Computed properties of TiPBr (P-6m2)

TiPBr was derived from MoPBr (P-6m2; itself made from MoSe2 by substitution) by replacing Mo by Ti.

Method
The geometry is from rVV10 (420 eV cutoff) under symmetry constraints. Single-point runs followed with the hybrid HSE06 and r2SCAN+rVV10.

Computing times, on virtual CPUs of a shared Intel Xeon (Granite Rapids) server
Method | k-points | One run
rVV10 | 13×13×3 | 52 s on 1 CPU
r2SCAN+rVV10 | 13×13×3 | 38 s on 1 CPU
HSE06 | 7×7×2 | 2.7 min on 1 CPU
One run is the wall time to compute the 6-atom cell from scratch, at fixed geometry with those k-points, plus any analysis of its bands, orbitals and charges, which differs between methods.

The HSE06 k-mesh misses a band edge, which was reached by a step of 0.15 eV along the rVV10 bands. The formation energy's elemental references include the Br2 molecule and orthorhombic P. The geometry comes from the rVV10 functional, which tends to make lattice constants too large, by up to about 3%.

Structure
The crystal is hexagonal (P-6m2). Its primitive cell in JSON:
{"lattice_angstrom": [[3.6856, 0.0, 0.0], [-1.8428, 3.1918, 0.0], [0.0, 0.0, 11.9772]], "species": ["P", "P", "Br", "Br", "Ti", "Ti"], "fractional": [[0.3333, 0.6667, 0.0976], [0.3333, 0.6667, 0.9024], [0.0, 0.0, 0.6386], [0.0, 0.0, 0.3614], [0.3333, 0.6667, 0.5], [0.0, 0.0, 0.0]]}

Properties
Property | Method and value
Band gap (eV) | rVV10 gives 0.09, HSE06 gives 0.61, r2SCAN+rVV10 gives 0.19
Formation energy (eV/atom) | rVV10 gives −0.860
Volume per atom (Å³) | rVV10 gives 23.48